Relaxed structures: AlPO4

A uniaxial stress strained AlPO4 along [11-20]. Positive strain is tensile. The atoms and the rest of the lattice relaxed, so that the only stress is the imposed one.

AlPO4 (P3121), -1.5% uniaxial strain along [11-20], relaxed in PBEsol (VASP):
{"group": "C2", "cell": {"a": 8.663, "b": 4.912, "c": 11.045, "beta": 90.33}, "sites": [["Al", "2a", 0, 0.4629, 0], ["Al", "4c", 0.2345, 0.7675, 0.6662], ["O", "4c", 0.0644, 0.6448, 0.6015], ["O", "4c", 0.0806, 0.6628, 0.1152], ["O", "4c", 0.1268, 0.2794, 0.4481], ["O", "4c", 0.144, 0.2648, 0.9343], ["O", "4c", 0.2083, 0.0587, 0.2132], ["O", "4c", 0.2093, 0.0908, 0.7279], ["P", "2b", 0, 0.463, 0.5], ["P", "4c", 0.2343, 0.7684, 0.1662]]}

AlPO4 (P3121), +1.5% uniaxial strain along [11-20], relaxed in PBEsol (VASP):
{"group": "C2", "cell": {"a": 8.616, "b": 5.062, "c": 11.013, "beta": 90.37}, "sites": [["Al", "2a", 0, 0.5273, 0], ["Al", "4c", 0.2332, 0.2356, 0.3328], ["O", "4c", 0.062, 0.3506, 0.3978], ["O", "4c", 0.0784, 0.3328, 0.8844], ["O", "4c", 0.1289, 0.7057, 0.5507], ["O", "4c", 0.1457, 0.7223, 0.0641], ["O", "4c", 0.2068, 0.9621, 0.7772], ["O", "4c", 0.2074, 0.9274, 0.2648], ["P", "2b", 0, 0.5273, 0.5], ["P", "4c", 0.2335, 0.2362, 0.8329]]}

AlPO4 (P3121), +3% uniaxial strain along [11-20], relaxed in PBEsol (VASP):
{"group": "C2", "cell": {"a": 8.6, "b": 5.136, "c": 10.99, "beta": 90.79}, "sites": [["Al", "2a", 0, 0.5219, 0], ["Al", "4c", 0.2328, 0.2377, 0.3323], ["O", "4c", 0.061, 0.3478, 0.3976], ["O", "4c", 0.0776, 0.3294, 0.8845], ["O", "4c", 0.1297, 0.6981, 0.5505], ["O", "4c", 0.1461, 0.7157, 0.0637], ["O", "4c", 0.2067, 0.9733, 0.7717], ["O", "4c", 0.2071, 0.9373, 0.2604], ["P", "2b", 0, 0.5221, 0.5], ["P", "4c", 0.2333, 0.2387, 0.8324]]}

AlPO4 (P3121), +3% uniaxial strain along [11-20], other dimensions held, relaxed in PBEsol (VASP):
{"group": "C2", "cell": {"a": 8.637, "b": 5.136, "c": 11.033, "beta": 90.0}, "sites": [["Al", "2a", 0, 0.5245, 0], ["Al", "4c", 0.2353, 0.2366, 0.3325], ["O", "4c", 0.0649, 0.3488, 0.3992], ["O", "4c", 0.0815, 0.33, 0.8869], ["O", "4c", 0.1267, 0.6995, 0.5528], ["O", "4c", 0.1425, 0.7171, 0.067], ["O", "4c", 0.2075, 0.9711, 0.7736], ["O", "4c", 0.2076, 0.9348, 0.2626], ["P", "2b", 0, 0.5236, 0.5], ["P", "4c", 0.2354, 0.2379, 0.8322]]}
